Computed properties of Sn2Re2STe7 (P3m1)

This crystal was built from Mo2Re2STe7 (P3m1; itself made from MoTe2 by substitution) by replacing Mo by V, then replacing V by Sn.

Method
We optimised the atoms and lattice with plane-wave r2SCAN+rVV10, keeping the symmetry. We then ran the hybrid HSE06 on the result. For comparison we relaxed it with rVV10.

Computing times, on virtual CPUs of a shared Intel Xeon server
Method | k-points | One run
r2SCAN+rVV10 | 11×11×1 | 94 s on 2 CPUs
rVV10 | 11×11×1 | 1.7 min on 1 CPU
r2SCAN | 11×11×1 | 1.8 min on 1 CPU
HSE06 | 10×10×1 | 3.3 min on 8 CPUs
One run is the wall time to compute the 12-atom cell from scratch, at fixed geometry with those k-points, plus any analysis of its bands, orbitals and charges, which differs between methods.

A machine-learned potential finds that this structure, once disturbed, distorts and gains at least 117 meV per atom. The formation energy's elemental references include the S8 molecule. HSE06 tends to make a metal's bands too wide and its moments too large, so a GGA is often nearer to measurement. The density of states is a broadened average over interpolated bands, and can be 20% or more from the value at the Fermi level itself.

Structure
The crystal is trigonal (P3m1). Its primitive cell in fractional coordinates:
a, b, c = 3.791, 3.791, 26.562 Å; α, β, γ = 90°, 90°, 120°
S 0.3333 0.6667 0.3074
Sn 0.6667 0.3333 0.3619
Sn 0.3333 0.6667 0.6233
Te 0.6667 0.3333 0.0686
Te 0.6667 0.3333 0.19
Te 0.3333 0.6667 0.4532
Te 0.3333 0.6667 0.8192
Te 0.6667 0.3333 0.5343
Te 0.6667 0.3333 0.6929
Te 0.3333 0.6667 0.9403
Re 0.3333 0.6667 0.1292
Re 0.6667 0.3333 0.8798

Properties
Property | r2SCAN+rVV10 | HSE06 | rVV10
Formation energy (eV/atom) | 0.088 | n/a | 0.122
Volume per atom (Å³) | 27.55 | n/a | 29.27
Density of states within 0.4 eV of E_F (states/eV per atom) | 0.56 | 0.44 | 0.69

It has no band gap in r2SCAN+rVV10, and the states at the Fermi level are mainly Te p and Re d. It has none in HSE06 either.

Stability
In r2SCAN+rVV10 it is unstable against its elements.